Relaxed structures: Ti3VC2P2

Films of Ti3VC2P2 with (11-20) faces were cut to different thicknesses. Each has the bulk's composition, and bare surfaces. The in-plane lattice was held at the bulk's, and all atoms relaxed.

The (11-20) surface of Ti3VC2P2 (P3m1), 4.7 Å film, relaxed in r2SCAN:
24
Lattice="11.2904 0 0 0 5.4614 0 0 0 16.1104" pbc="T T F"
P 9.571 1.246 6.203
P 3.797 2.422 6.202
Ti 5.611 0.782 6.542
Ti 0.106 2.848 6.569
Ti 7.784 2.824 6.565
C 6.7 4.543 6.633
C 1.141 4.614 6.602
V 2.218 0.765 6.761
Ti 7.926 0.008 8.055
Ti 11.14 0.076 8.055
C 1.11 1.847 8.055
C 6.694 1.799 8.055
V 2.281 3.635 8.055
Ti 5.476 3.583 8.055
P 9.574 3.64 8.055
P 3.883 5.401 8.055
V 2.218 0.765 9.35
Ti 0.106 2.848 9.542
Ti 7.784 2.824 9.546
C 6.7 4.543 9.477
C 1.141 4.614 9.508
Ti 5.611 0.782 9.569
P 9.571 1.246 9.908
P 3.797 2.422 9.909

The (11-20) surface of Ti3VC2P2 (P3m1), 4.7 Å film, relaxed in PBEsol:
24
Lattice="11.2951 0 0 0 5.3869 0 0 0 16.1104" pbc="T T F"
P 9.567 1.218 6.324
P 3.809 2.427 6.318
Ti 5.621 0.791 6.551
Ti 0.132 2.772 6.577
Ti 7.76 2.785 6.568
C 1.148 4.535 6.603
C 6.7 4.493 6.627
V 2.197 0.766 6.727
P 3.867 0.003 8.055
Ti 7.931 0.008 8.055
Ti 11.157 0.044 8.055
C 1.138 1.794 8.055
C 6.694 1.783 8.055
P 9.577 3.528 8.055
V 2.291 3.581 8.055
Ti 5.47 3.551 8.055
V 2.197 0.766 9.384
Ti 0.132 2.772 9.533
Ti 7.76 2.785 9.542
C 1.148 4.535 9.507
C 6.7 4.493 9.484
Ti 5.621 0.791 9.559
P 9.567 1.218 9.786
P 3.809 2.427 9.792

The (11-20) surface of Ti3VC2P2 (P3m1), 6.2 Å film, relaxed in r2SCAN:
32
Lattice="11.2904 0 0 0 5.4614 0 0 0 17.6656" pbc="T T F"
P 9.585 1.18 6.189
P 3.77 2.451 6.224
Ti 5.539 0.775 6.609
Ti 0.075 2.831 6.565
Ti 7.852 2.842 6.574
C 1.161 4.62 6.61
C 6.698 4.557 6.601
V 2.24 0.765 6.782
Ti 7.913 0.053 7.965
Ti 11.203 0.056 8.001
C 1.108 1.828 8.046
C 6.729 1.817 7.979
Ti 5.528 3.583 7.97
P 9.572 3.688 7.97
V 2.235 3.607 8.058
P 3.847 5.395 8.109
V 2.235 0.877 9.607
P 3.847 2.664 9.557
C 1.108 4.559 9.62
Ti 5.528 0.853 9.696
P 9.572 0.958 9.696
Ti 7.913 2.783 9.701
Ti 11.203 2.787 9.664
C 6.729 4.547 9.687
V 2.24 3.496 10.883
Ti 0.075 0.101 11.1
Ti 7.852 0.112 11.091
C 6.698 1.826 11.065
C 1.161 1.889 11.055
Ti 5.539 3.506 11.057
P 3.77 5.182 11.442
P 9.585 3.911 11.477

The (11-20) surface of Ti3VC2P2 (P3m1), 6.2 Å film, relaxed in PBEsol:
32
Lattice="11.2951 0 0 0 5.3869 0 0 0 17.6656" pbc="T T F"
P 9.59 1.153 6.319
P 3.782 2.454 6.347
Ti 5.549 0.778 6.623
Ti 0.091 2.782 6.574
Ti 7.83 2.795 6.582
C 6.702 4.496 6.605
C 1.163 4.552 6.613
V 2.227 0.767 6.787
Ti 7.906 0.038 7.991
Ti 11.217 0.041 8.023
C 6.728 1.792 8.004
Ti 5.538 3.546 7.994
P 9.574 3.608 7.973
C 1.114 1.8 8.06
V 2.235 3.561 8.063
P 3.848 5.341 8.115
V 2.235 0.867 9.602
P 3.848 2.648 9.551
Ti 11.217 2.734 9.642
C 1.114 4.493 9.606
Ti 5.538 0.852 9.672
P 9.574 0.914 9.692
Ti 7.906 2.732 9.674
C 6.728 4.486 9.662
V 2.227 3.461 10.878
Ti 5.549 3.471 11.042
Ti 0.091 0.089 11.091
Ti 7.83 0.101 11.083
C 6.702 1.803 11.06
C 1.163 1.858 11.053
P 9.59 3.847 11.347
P 3.782 5.147 11.319

The (11-20) surface of Ti3VC2P2 (P3m1), 7.8 Å film, relaxed in r2SCAN:
40
Lattice="11.2904 0 0 0 5.4614 0 0 0 19.2208" pbc="T T F"
P 9.597 1.204 6.14
P 3.76 2.434 6.185
Ti 7.831 2.829 6.543
Ti 5.546 0.788 6.582
Ti 0.104 2.802 6.554
C 1.192 4.61 6.638
C 6.682 4.55 6.584
V 2.238 0.788 6.781
P 9.574 3.646 7.949
Ti 7.911 0.021 7.972
Ti 11.185 0.036 7.992
C 6.723 1.82 7.969
Ti 5.525 3.612 7.993
C 1.122 1.82 8.05
V 2.232 3.647 8.08
P 3.852 5.418 8.104
V 2.183 0.89 9.61
Ti 5.616 0.891 9.61
P 9.556 0.963 9.61
P 3.824 2.705 9.61
Ti 7.853 2.757 9.61
Ti 11.271 2.758 9.61
C 1.084 4.555 9.61
C 6.75 4.554 9.61
V 2.232 3.647 11.141
P 3.852 5.418 11.117
Ti 7.911 0.021 11.249
Ti 11.185 0.036 11.229
C 1.122 1.82 11.171
Ti 5.525 3.612 11.228
C 6.723 1.82 11.252
P 9.574 3.646 11.271
V 2.238 0.788 12.44
Ti 5.546 0.788 12.638
C 1.192 4.61 12.583
C 6.682 4.55 12.636
Ti 0.104 2.802 12.667
Ti 7.831 2.829 12.678
P 3.76 2.434 13.036
P 9.597 1.204 13.081

The (11-20) surface of Ti3VC2P2 (P3m1), 7.8 Å film, relaxed in PBEsol:
40
Lattice="11.2951 0 0 0 5.3869 0 0 0 19.2208" pbc="T T F"
P 9.598 1.185 6.283
P 3.776 2.448 6.34
Ti 5.551 0.789 6.613
Ti 0.121 2.762 6.577
Ti 7.806 2.787 6.559
C 1.192 4.545 6.647
C 6.684 4.493 6.599
V 2.229 0.785 6.797
Ti 7.912 0.016 7.99
Ti 11.201 0.024 8.02
C 6.725 1.794 7.993
Ti 5.529 3.564 8.018
P 9.574 3.566 7.967
C 1.126 1.793 8.071
V 2.236 3.589 8.103
P 3.852 5.359 8.126
V 2.175 0.872 9.61
Ti 5.626 0.876 9.61
P 9.559 0.938 9.61
P 3.828 2.666 9.61
Ti 7.85 2.713 9.61
Ti 11.28 2.716 9.61
C 1.084 4.492 9.61
C 6.753 4.492 9.61
C 1.126 1.793 11.15
V 2.236 3.589 11.118
P 3.852 5.359 11.094
Ti 7.912 0.016 11.231
Ti 11.201 0.024 11.2
C 6.725 1.794 11.227
Ti 5.529 3.564 11.203
P 9.574 3.566 11.254
V 2.229 0.785 12.423
Ti 5.551 0.789 12.608
Ti 0.121 2.762 12.644
C 1.192 4.545 12.574
C 6.684 4.493 12.622
Ti 7.806 2.787 12.662
P 9.598 1.185 12.937
P 3.776 2.448 12.881
